Tetragonal MoCuAl from first principles

MoCuAl was modelled from VCuAl (P4/nmm) by replacing V by Mo.

Method
r2SCAN: meta-GGA DFT (our DFT code), gave the structure
PBEsol: plane-wave DFT (our DFT code), relaxed for itself

Computing times, on virtual CPUs of a shared AMD EPYC server
Method | k-points | One run
r2SCAN (our DFT code) | 11×11×4 | 39 s on 1 CPU
PBEsol (our DFT code) | 11×11×4 | 26 s on 1 CPU
r2SCAN-L (VASP) | 11×11×4 | not given
r2SCAN+SOC (our DFT code) | 11×11×4 | 96 s on 1 CPU
HSE06 (our DFT code) | 9×9×3 | 48 s on 2 CPUs
HISS (our DFT code) | 9×9×3 | 50 s on 2 CPUs
One run is the wall time to compute the 6-atom cell from scratch, at fixed geometry with those k-points, plus any analysis of its bands, orbitals and charges, which differs between methods.

The plasma energy is the unscreened one, from the bands' slopes on the Fermi surface, which was sampled on a fine grid of its own, and not on the k-mesh. It is not the plasmon's energy, which is shifted by transitions between bands. Among metals that have been measured, Drude fits to optical data mostly come within 10% of such values for simple and noble metals. They are up to about 40% lower for transition metals and their compounds, and lower still for strongly correlated ones. The mean over directions is a root mean square, and can be far from the value in any one direction: here the values in the basal plane and along c differ by a factor of up to 2.0. The resistivity is only the part that phonons cause in a perfect, ordered crystal, by the Boltzmann equation with harmonic phonons and no thermal expansion. In tests, half of 74 compounds measured 1.1 to 2 times r2SCAN's value, or 1.2 to 2.1 times PBEsol's, in part from their defects. A quarter measured more, carbides often several times as much, and a few about a third less than was computed. The mean over directions is the inverse of the mean conductivity, and is near a polycrystal's value.

Structure
The crystal is tetragonal (P4/nmm). Its primitive cell in extended XYZ format, in Å:
6
Lattice="3.1371 0 0 0 3.1371 0 0 0 8.5505" pbc="T T T"
Al 1.569 0 6.252
Al 0 1.569 2.298
Mo 1.569 0 0.673
Mo 0 1.569 7.877
Cu 1.569 0 3.584
Cu 0 1.569 4.966

Properties
Method | Formation energy (eV/atom) | Volume per atom (Å³) | Resistivity from phonons at 300 K (mean over directions), in μΩ cm | Drude plasma energy (mean over directions), in eV
r2SCAN | −0.186 | 14.02 | 22.5 | 3.78
PBEsol | −0.175 | 13.85 | 24.3 | 3.54

It has no band gap in r2SCAN. It has none in HSE06 or HISS either.

Stability
At 0 K, r2SCAN finds no imaginary vibration in a supercell of 192 atoms.